Monoclinic WAsS5 from first principles

WAsS5 was modelled from WPO5 (C2/c) by replacing O by S, then replacing P by As.

How was it computed?
r2SCAN: meta-GGA DFT (our DFT code), gave the structure
HSE06: hybrid DFT (our DFT code), relaxed for itself
PBEsol: plane-wave DFT (our DFT code), relaxed for itself

Computing times, on virtual CPUs of a shared AMD EPYC server
Method | k-points | One run
r2SCAN (our DFT code) | 6×6×4 | 2.1 min on 1 CPU
r2SCAN (VASP) | 6×6×4 | not given
PBEsol (our DFT code) | 6×6×4 | 67 s on 1 CPU
r2SCAN+SOC (our DFT code) | 6×6×4 | 97 s on 4 CPUs
HSE06 (our DFT code) | 6×6×4 | 96 s on 8 CPUs
HSE06 (VASP) | 3×3×3 | not given
One run is the wall time to compute the 14-atom cell from scratch, at fixed geometry with those k-points, plus any analysis of its bands, orbitals and charges, which differs between methods.

The formation energy's elemental references include the S8 molecule.

Where are the atoms?
The crystal is monoclinic (C2/c). Its primitive cell in POSCAR format:
WAsS5
1.0
3.7368 -5.3373 -0.0194
3.7368 5.3373 -0.0194
-3.7271 0 7.9538
S As W
10 2 2
Direct
0.0713 0.9287 0.75
0.9287 0.0713 0.25
0.9833 0.3606 0.6402
0.0167 0.6394 0.3598
0.6394 0.0167 0.8598
0.3606 0.9833 0.1402
0.763 0.6057 0.9592
0.237 0.3943 0.0408
0.3943 0.237 0.5408
0.6057 0.763 0.4592
0.7074 0.2926 0.75
0.2926 0.7074 0.25
0 0 0.5
0 0 0

What is known of its stability?
At 0 K, PBEsol finds no imaginary vibration at the zone centre, though the machine-learned potential MACE-MPA-0 finds it unstable, with imaginary vibration at the zone centre (down to 113i cm⁻¹).

What does the calculation predict?
Property | r2SCAN | HSE06 | PBEsol
Formation energy (eV/atom) | −0.178 | −0.069 | −0.142
Volume per atom (Å³) | 22.61 | 22.53 | 21.46
Bulk modulus (GPa) | n/a | n/a | 33
Shear modulus (GPa) | n/a | n/a | 18
Debye temperature from elasticity (K) | n/a | n/a | 237

It has no band gap in r2SCAN. It has none in HSE06 either.